Monoclinic BaSrPd4Sb4 from first principles

BaSrPd4Sb4 was modelled from BaSrPd4As4 (C2/m; itself made from BaNi2As2 by substitution) by replacing As by Sb.

Method
We optimised the atoms and lattice with plane-wave PBE, keeping the symmetry. For comparison we relaxed it with the machine-learned potential PET-OMAD-S.

Computing times, on virtual CPUs of a shared Intel Xeon (Granite Rapids) server
Method | k-points | One run
PBE | 8×8×4 | 3.7 min on 1 CPU
r2SCAN | 8×8×4 | 2.8 min on 2 CPUs
PET-OMAD-S | n/a | under 1 s on 1 CPU
One run is the wall time to compute the 10-atom cell from scratch, at fixed geometry with those k-points, plus any analysis of its bands, orbitals and charges, which differs between methods.

The density of states is a broadened average over interpolated bands, and can be 20% or more from the value at the Fermi level itself.

Structure
{"space_group": "C2/m (No. 12)", "abc_angstrom": [12.06, 4.734, 9.668], "angles": [90, 115.34, 90], "sites": [["Sb", "4i", 0.6389, 0, 0.3403], ["Sb", "4i", 0.363, 0, 0.1609], ["Sr", "2a", 0, 0, 0], ["Pd", "4i", 0.2423, 0, 0.3389], ["Pd", "4i", 0.7505, 0, 0.1514], ["Ba", "2c", 0, 0, 0.5]]}

Properties
Property | PBE | PET-OMAD-S
Formation energy (eV/atom) | −0.767 | −0.786
Volume per atom (Å³) | 24.94 | 23.67
Bulk modulus (GPa) | n/a | 72
Density of states at E_F (states/eV per atom) | 0.46 | n/a

It has no band gap in PBE, and the states at the Fermi level are mainly Pd d and Sb p.

Stability
At 0 K, PET-OMAD-S finds no imaginary vibration in a supercell of 40 atoms.